Relaxed structures: B3N2P

Films of B3N2P with (100) faces were cut to different thicknesses. Each has the bulk's composition, and bare surfaces. Indices refer to the conventional cell of the ordered crystal (I-4m2). The in-plane lattice was held at the bulk's, and all atoms relaxed.

B3N2P (I-4m2), relaxed in r2SCAN+D3(BJ)-ATM:
{"group": "I-4m2", "cell": {"a": 2.778, "c": 11.845}, "sites": [["B", "2b", 0, 0, 0.5], ["B", "4e", 0, 0, 0.1455], ["N", "4f", 0, 0.5, 0.5723], ["P", "2c", 0, 0.5, 0.25]]}

The (100) surface of B3N2P (I-4m2), 4.2 Å film, relaxed in r2SCAN:
18
Lattice="2.7839 0 0 0 11.8679 0 0 0 15.7716" pbc="T T F"
P 0 2.96 6.102
N 0 6.812 6.583
N 0 11.215 6.563
B 1.392 7.441 6.66
B 1.392 3.99 6.82
B 1.392 11.795 6.772
N 1.392 1.036 7.886
B 0 1.885 7.886
N 1.392 5.023 7.886
B 0 5.948 7.886
P 1.392 8.985 7.886
B 0 10.341 7.886
B 1.392 3.99 8.951
B 1.392 11.795 8.999
B 1.392 7.441 9.112
N 0 6.812 9.189
N 0 11.215 9.208
P 0 2.96 9.67

The (100) surface of B3N2P (I-4m2), 4.2 Å film, relaxed in PBEsol:
18
Lattice="2.7725 0 0 0 11.8573 0 0 0 15.7716" pbc="T T F"
P 0 2.941 6.098
N 0 6.808 6.585
N 0 11.213 6.561
B 1.386 7.433 6.668
B 1.386 3.973 6.832
B 1.386 11.788 6.779
N 1.386 1.047 7.886
B 0 1.886 7.886
N 1.386 5.023 7.886
B 0 5.936 7.886
P 1.386 8.984 7.886
B 0 10.352 7.886
B 1.386 3.973 8.939
B 1.386 11.788 8.993
B 1.386 7.433 9.104
N 0 6.808 9.187
N 0 11.213 9.21
P 0 2.941 9.673

The (100) surface of B3N2P (I-4m2), 4.2 Å film, relaxed in r2SCAN+D3(BJ)-ATM:
18
Lattice="2.7781 0 0 0 11.843 0 0 0 15.7716" pbc="T T F"
P 0 2.952 6.101
N 0 6.796 6.582
N 0 11.192 6.562
B 1.389 7.425 6.659
B 1.389 3.982 6.819
B 1.389 11.773 6.769
N 1.389 1.036 7.886
B 0 1.883 7.886
N 1.389 5.012 7.886
B 0 5.934 7.886
P 1.389 8.966 7.886
B 0 10.318 7.886
B 1.389 3.982 8.953
B 1.389 11.773 9.002
B 1.389 7.425 9.112
N 0 6.796 9.19
N 0 11.192 9.21
P 0 2.952 9.67

The (100) surface of B3N2P (I-4m2), 5.5 Å film, relaxed in r2SCAN:
24
Lattice="2.7839 0 0 0 11.8679 0 0 0 17.1573" pbc="T T F"
P 0 3.018 6.286
N 0 6.714 6.642
B 1.392 7.352 6.6
N 0 11.292 6.55
B 1.392 11.865 6.818
B 1.392 3.965 7
P 1.392 8.976 7.556
B 0 10.202 7.631
N 1.392 0.999 7.943
B 0 5.879 7.913
B 0 1.852 7.954
N 1.392 5.026 8.028
N 0 10.96 9.129
N 0 6.933 9.215
B 1.392 7.786 9.203
B 1.392 11.813 9.244
B 1.392 4.268 9.527
P 0 3.042 9.601
B 0 9.899 10.157
B 0 5.931 10.339
N 1.392 0.78 10.516
B 0 1.418 10.558
N 1.392 5.358 10.607
P 1.392 8.952 10.871

The (100) surface of B3N2P (I-4m2), 5.5 Å film, relaxed in PBEsol:
24
Lattice="2.7725 0 0 0 11.8573 0 0 0 17.1573" pbc="T T F"
P 0 2.994 6.286
N 0 11.294 6.544
N 0 6.704 6.649
B 1.386 7.339 6.605
B 1.386 0.002 6.819
B 1.386 3.954 7.024
P 1.386 8.972 7.546
B 0 10.209 7.628
B 0 5.874 7.923
N 1.386 1.003 7.951
B 0 1.85 7.972
N 1.386 5.02 8.043
N 0 10.949 9.114
N 0 6.932 9.206
B 1.386 7.779 9.185
B 1.386 11.802 9.234
B 1.386 4.28 9.53
P 0 3.043 9.611
B 0 9.883 10.133
B 0 5.931 10.338
N 1.386 0.775 10.508
B 0 1.41 10.552
N 1.386 5.365 10.613
P 1.386 8.923 10.871

The (100) surface of B3N2P (I-4m2), 5.5 Å film, relaxed in r2SCAN+D3(BJ)-ATM:
24
Lattice="2.7781 0 0 0 11.843 0 0 0 17.1573" pbc="T T F"
P 0 3.01 6.289
N 0 11.27 6.548
N 0 6.697 6.641
B 1.389 7.335 6.599
B 1.389 0 6.817
B 1.389 3.957 7.003
P 1.389 8.957 7.555
B 0 10.181 7.63
N 1.389 0.998 7.945
B 0 5.867 7.916
B 0 1.849 7.957
N 1.389 5.016 8.032
N 0 10.937 9.125
N 0 6.919 9.212
B 1.389 7.771 9.2
B 1.389 11.788 9.241
B 1.389 4.259 9.527
P 0 3.036 9.602
B 0 9.878 10.154
B 0 5.921 10.34
N 1.389 0.775 10.516
B 0 1.414 10.559
N 1.389 5.349 10.609
P 1.389 8.932 10.869

The (100) surface of B3N2P (I-4m2), 6.9 Å film, relaxed in r2SCAN:
30
Lattice="2.7839 0 0 0 11.8679 0 0 0 18.5431" pbc="T T F"
P 0 3.044 6.113
N 0 11.153 6.636
N 0 6.802 6.679
B 1.392 7.435 6.68
B 1.392 3.985 6.856
B 1.392 11.729 6.853
B 0 1.829 7.768
P 1.392 8.984 7.768
N 1.392 0.971 7.881
N 1.392 5.035 7.938
B 0 5.894 7.917
B 0 10.211 7.892
B 1.392 0.097 9.272
P 0 2.968 9.272
B 1.392 4.182 9.272
N 0 6.787 9.272
B 1.392 7.667 9.272
N 0 11.076 9.272
N 1.392 5.035 10.606
B 0 5.894 10.626
N 1.392 0.971 10.662
B 0 10.211 10.652
B 0 1.829 10.775
P 1.392 8.984 10.775
B 1.392 3.985 11.687
B 1.392 11.729 11.69
N 0 6.802 11.864
B 1.392 7.435 11.863
N 0 11.153 11.907
P 0 3.044 12.43

The (100) surface of B3N2P (I-4m2), 6.9 Å film, relaxed in PBEsol:
30
Lattice="2.7725 0 0 0 11.8573 0 0 0 18.5431" pbc="T T F"
P 0 3.01 6.099
N 0 11.139 6.634
N 0 6.802 6.683
B 1.386 7.43 6.684
B 1.386 3.985 6.888
B 1.386 11.701 6.861
B 0 1.814 7.772
P 1.386 8.975 7.774
N 1.386 0.968 7.885
N 1.386 5.04 7.944
B 0 5.906 7.92
B 0 10.219 7.903
B 1.386 0.097 9.272
P 0 2.963 9.272
B 1.386 4.192 9.272
N 0 6.787 9.272
B 1.386 7.659 9.272
N 0 11.075 9.272
N 1.386 5.04 10.599
B 0 5.906 10.624
B 0 10.219 10.641
N 1.386 0.968 10.658
B 0 1.814 10.771
P 1.386 8.975 10.769
B 1.386 3.985 11.655
B 1.386 11.701 11.682
N 0 6.802 11.86
B 1.386 7.43 11.859
N 0 11.139 11.909
P 0 3.01 12.444

The (100) surface of B3N2P (I-4m2), 6.9 Å film, relaxed in r2SCAN+D3(BJ)-ATM:
30
Lattice="2.7781 0 0 0 11.843 0 0 0 18.5431" pbc="T T F"
P 0 3.035 6.116
N 0 11.129 6.636
N 0 6.787 6.68
B 1.389 7.419 6.682
B 1.389 3.976 6.859
B 1.389 11.705 6.853
B 0 1.825 7.77
P 1.389 8.965 7.772
N 1.389 0.969 7.883
N 1.389 5.025 7.94
B 0 5.881 7.919
B 0 10.191 7.895
B 1.389 0.098 9.272
P 0 2.962 9.272
B 1.389 4.174 9.272
N 0 6.773 9.272
B 1.389 7.651 9.272
N 0 11.054 9.272
N 1.389 5.025 10.604
B 0 5.881 10.624
B 0 10.191 10.648
N 1.389 0.969 10.66
B 0 1.825 10.773
P 1.389 8.965 10.771
B 1.389 3.976 11.684
B 1.389 11.705 11.69
N 0 6.787 11.863
B 1.389 7.419 11.861
N 0 11.129 11.907
P 0 3.035 12.427

The (100) surface of B3N2P (I-4m2), 8.3 Å film, relaxed in r2SCAN:
36
Lattice="2.7839 0 0 0 11.8679 0 0 0 19.9289" pbc="T T F"
P 0 3.032 6.165
N 0 11.222 6.635
N 0 6.731 6.697
B 1.392 7.367 6.658
B 1.392 3.959 6.923
B 1.392 11.793 6.873
P 1.392 8.98 7.633
B 0 1.855 7.835
B 0 10.211 7.822
N 1.392 0.999 7.936
B 0 5.849 7.946
N 1.392 4.996 8.009
B 1.392 7.666 9.152
N 0 11.055 9.248
B 1.392 0.068 9.301
N 0 6.8 9.253
P 0 2.987 9.367
B 1.392 4.208 9.405
B 0 10.142 10.524
B 0 6.002 10.628
P 1.392 8.921 10.562
N 1.392 0.866 10.676
N 1.392 5.121 10.681
B 0 1.732 10.777
N 0 10.93 11.92
N 0 6.933 11.993
B 1.392 11.783 11.983
B 1.392 4.277 12.107
B 1.392 7.789 12.094
P 0 3.046 12.296
B 0 9.893 13.006
B 0 5.859 13.056
N 1.392 0.797 13.232
B 0 1.433 13.271
N 1.392 5.288 13.294
P 1.392 8.966 13.764

The (100) surface of B3N2P (I-4m2), 8.3 Å film, relaxed in PBEsol:
36
Lattice="2.7725 0 0 0 11.8573 0 0 0 19.9289" pbc="T T F"
P 0 3.005 6.155
N 0 11.213 6.635
N 0 6.725 6.711
B 1.386 7.356 6.676
B 1.386 11.775 6.881
B 1.386 3.945 6.956
P 1.386 8.975 7.641
B 0 1.853 7.841
B 0 10.223 7.836
N 1.386 1.001 7.942
N 1.386 4.99 8.024
B 0 5.844 7.956
B 1.386 7.651 9.148
N 0 11.055 9.243
B 1.386 0.075 9.295
N 0 6.794 9.255
P 0 2.984 9.373
B 1.386 4.215 9.417
B 0 10.144 10.512
B 0 6.003 10.634
P 1.386 8.913 10.556
N 1.386 0.865 10.674
N 1.386 5.126 10.685
B 0 1.722 10.781
N 0 10.919 11.905
N 0 6.93 11.987
B 1.386 11.773 11.973
B 1.386 4.294 12.093
B 1.386 7.782 12.088
P 0 3.047 12.288
B 0 5.847 13.048
B 0 9.874 12.973
N 1.386 0.796 13.218
B 0 1.427 13.253
N 1.386 5.285 13.294
P 1.386 8.933 13.774

The (100) surface of B3N2P (I-4m2), 8.3 Å film, relaxed in r2SCAN+D3(BJ)-ATM:
36
Lattice="2.7781 0 0 0 11.843 0 0 0 19.9289" pbc="T T F"
P 0 3.023 6.169
N 0 11.199 6.636
N 0 6.715 6.699
B 1.389 7.351 6.661
B 1.389 3.949 6.928
B 1.389 11.77 6.874
P 1.389 8.961 7.638
B 0 1.852 7.839
B 0 10.191 7.826
N 1.389 0.998 7.94
B 0 5.836 7.949
N 1.389 4.985 8.013
B 1.389 7.649 9.152
N 0 11.034 9.248
B 1.389 0.069 9.301
N 0 6.785 9.253
P 0 2.981 9.369
B 1.389 4.2 9.408
B 0 10.121 10.521
B 0 5.99 10.628
P 1.389 8.902 10.56
N 1.389 0.864 10.676
N 1.389 5.112 10.681
B 0 1.728 10.777
N 0 10.907 11.916
N 0 6.919 11.989
B 1.389 11.757 11.98
B 1.389 4.27 12.103
B 1.389 7.774 12.089
P 0 3.039 12.291
B 0 9.871 13.001
B 0 5.848 13.054
N 1.389 0.794 13.23
B 0 1.429 13.268
N 1.389 5.277 13.293
P 1.389 8.945 13.76
